Relaxed structures: Y2Si3N4O3

Films of Y2Si3N4O3 with (100) faces were cut to different thicknesses. Each has the bulk's composition, and bare surfaces. The in-plane lattice was held at the bulk's, and all atoms relaxed.

The (100) surface of Y2Si3N4O3 (P-421m), 3.8 Å film, relaxed in PBE (VASP):
12
Lattice="7.6386 0 0 0 4.9404 0 0 0 15.6078" pbc="T T F"
O 4.552 3.483 6.668
N 6.414 1.133 6.865
Y 2.28 2.41 7.041
N 1.313 4.3 6.976
Si 5.274 4.832 7.263
Si 0 0.237 7.804
O 3.819 0.774 7.804
Si 2.364 4.832 8.345
Y 5.359 2.41 8.567
N 6.325 4.3 8.632
N 1.225 1.133 8.743
O 3.087 3.483 8.94

The (100) surface of Y2Si3N4O3 (P-421m), 7.6 Å film, relaxed in PBE (VASP):
24
Lattice="7.6386 0 0 0 4.9404 0 0 0 19.4321" pbc="T T F"
N 0.905 4.238 6.516
O 4.553 3.43 6.675
Y 2.111 2.631 6.829
Si 4.982 4.917 7.022
O 3.677 0.873 7.492
N 6.276 0.796 7.558
Si 0.16 4.907 7.855
N 1.281 1.145 8.573
O 2.804 3.622 8.847
Si 2.747 0.337 8.889
Y 5.16 2.387 9.024
N 7.356 3.845 9.236
N 3.537 1.095 10.196
Y 1.341 2.554 10.408
Si 6.566 4.604 10.543
O 6.623 1.319 10.585
N 5.1 3.796 10.859
Si 3.98 0.033 11.577
N 2.457 4.144 11.874
O 7.496 4.067 11.94
Si 1.163 0.023 12.41
Y 5.93 2.309 12.603
O 0.734 1.51 12.757
N 4.724 0.702 12.916

The (100) surface of Y2Si3N4O3 (P-421m), 11.5 Å film, relaxed in PBE (VASP):
36
Lattice="7.6386 0 0 0 4.9404 0 0 0 23.2565" pbc="T T F"
N 0.913 4.271 6.503
O 4.476 3.477 6.77
Y 2.051 2.622 6.856
Si 4.94 0.025 7.065
N 6.239 0.941 7.417
O 3.645 0.893 7.635
Si 0.051 4.94 7.776
N 1.179 1.111 8.59
Si 2.637 0.3 8.924
O 2.718 3.587 8.917
Y 5.109 2.411 9.117
N 7.061 3.864 9.065
N 3.331 1.028 10.301
Y 1.321 2.459 10.446
Si 6.529 4.644 10.485
O 6.586 1.354 10.646
N 5.103 3.896 11.047
O 0 4.041 11.628
Si 3.819 4.925 11.628
N 2.535 3.896 12.209
O 1.053 1.354 12.61
Y 6.318 2.459 12.811
Si 1.11 4.644 12.772
N 4.308 1.028 12.956
Y 2.529 2.411 14.14
N 0.578 3.864 14.192
Si 5.002 0.3 14.333
O 4.92 3.587 14.339
N 6.46 1.111 14.666
Si 7.588 4.94 15.48
O 3.994 0.893 15.621
N 1.4 0.941 15.839
Si 2.698 0.025 16.191
Y 5.588 2.622 16.4
O 3.163 3.477 16.487
N 6.726 4.271 16.754
